MgLaZnIn2 (I-4m2)

The starting structure is a calculated one from the Alexandria database (agm005022130).

r2SCAN: meta-GGA DFT (our DFT code), gave the structure
PBEsol: plane-wave DFT (our DFT code), relaxed for itself
PET-OMat-S: machine-learned potential, relaxed for itself

Computing times, on virtual CPUs of a shared AMD EPYC server
Method | k-points | One run
r2SCAN (our DFT code) | 8×8×8 | 42 s on 1 CPU
r2SCAN (VASP) | 8×8×8 | not given
PBEsol (our DFT code) | 8×8×8 | 33 s on 1 CPU
MS0 (VASP) | 8×8×8 | not given
r2SCAN+rVV10 (our DFT code) | 8×8×8 | 44 s on 1 CPU
HSE06 (our DFT code) | 8×8×8 | 1.9 min on 6 CPUs
HISS (our DFT code) | 8×8×8 | 2.6 min on 6 CPUs
PET-OMat-S | n/a | under 1 s on 1 CPU
One run is the wall time to compute the 5-atom cell from scratch, at fixed geometry with those k-points, plus any analysis of its bands, orbitals and charges, which differs between methods.

The density of states is a broadened average over interpolated bands, and can be 20% or more from the value at the Fermi level itself.

The crystal is tetragonal (I-4m2). Its primitive cell in POSCAR format:
MgLaZnIn2
1.0
0 -4.531 0
-4.531 0 0
2.2655 -2.2655 -6.0275
Mg Zn In La
1 1 2 1
Direct
0.25 0.25 0.5
0.75 0.75 0.5
0.3848 0.6152 0.2304
0.6152 0.3848 0.7696
0 0 0

At 0 K, PBEsol finds no imaginary vibration at the zone centre.

Formation energy (eV/atom): r2SCAN gives −0.437, PBEsol gives −0.348, PET-OMat-S gives −0.338
Volume per atom (Å³): r2SCAN gives 24.75, PBEsol gives 23.99, PET-OMat-S gives 25.19
Bulk modulus (GPa): PBEsol gives 59, PET-OMat-S gives 51
Density of states at E_F (states/eV per atom): r2SCAN gives 0.27, PBEsol gives 0.28
Shear modulus (GPa): PBEsol gives 32, PET-OMat-S gives 26
Debye temperature from elasticity (K): PBEsol gives 258, PET-OMat-S gives 236
Highest phonon at Γ (cm⁻¹): PBEsol gives 245, PET-OMat-S gives 232

It has no band gap in r2SCAN, and the states at the Fermi level are mainly In p and La d. It has none in HSE06 or HISS either.